Relaxed structures: MgCN2

In MgCN2, one Mg atom in 16 was replaced by Y, Rh or Er. All runs used one cell of 64 atoms, in which the atoms and the lattice relaxed.

Y substituting for Mg in MgCN2 (R-3m), 1 in 16, spin-polarized, relaxed in PBEsol:
{"group": "R-3m", "cell": {"a": 13.1, "c": 14.247}, "sites": [["C", "3b", 0, 0, 0.5], ["C", "9d", 0, 0.5, 0.5], ["C", "18g", 0, 0.2498, 0.5], ["C", "18h", 0.0858, 0.1716, 0.1695], ["Mg", "9e", 0, 0.5, 0], ["Mg", "18f", 0, 0.2553, 0], ["Mg", "18h", 0.0833, 0.1665, 0.6652], ["N", "6c", 0, 0, 0.4136], ["N", "18h", 0.0002, 0.5001, 0.4134], ["N", "18h", 0.0831, 0.1662, 0.2556], ["N", "18h", 0.0884, 0.1768, 0.0827], ["N", "36i", 0.0017, 0.2504, 0.4136], ["Y", "3a", 0, 0, 0]]}

Rh substituting for Mg in MgCN2 (R-3m), 1 in 16, spin-polarized, relaxed in PBEsol:
{"group": "R-3m", "cell": {"a": 13.012, "c": 14.16}, "sites": [["C", "3b", 0, 0, 0.5], ["C", "9d", 0, 0.5, 0.5], ["C", "18g", 0, 0.2504, 0.5], ["C", "18h", 0.0824, 0.1648, 0.1666], ["Mg", "9e", 0, 0.5, 0], ["Mg", "18f", 0, 0.2485, 0], ["Mg", "18h", 0.0837, 0.1674, 0.6663], ["N", "6c", 0, 0, 0.4132], ["N", "18h", 0.0004, 0.5002, 0.5868], ["N", "18h", 0.0826, 0.1651, 0.0795], ["N", "18h", 0.0827, 0.1653, 0.2534], ["N", "36i", 0, 0.2504, 0.4132], ["Rh", "3a", 0, 0, 0]]}

Er substituting for Mg in MgCN2 (R-3m), 1 in 16, spin-polarized, relaxed in PBEsol:
{"group": "R-3m", "cell": {"a": 13.142, "c": 14.198}, "sites": [["C", "3b", 0, 0, 0.5], ["C", "9d", 0, 0.5, 0.5], ["C", "18g", 0, 0.2491, 0.5], ["C", "18h", 0.0866, 0.1732, 0.1688], ["Er", "3a", 0, 0, 0], ["Mg", "9e", 0, 0.5, 0], ["Mg", "18f", 0, 0.2553, 0], ["Mg", "18h", 0.0828, 0.1657, 0.666], ["N", "6c", 0, 0, 0.4134], ["N", "18h", 0.0014, 0.5007, 0.4133], ["N", "18h", 0.0831, 0.1661, 0.2553], ["N", "18h", 0.0905, 0.1811, 0.0823], ["N", "36i", 0.0021, 0.25, 0.4134]]}
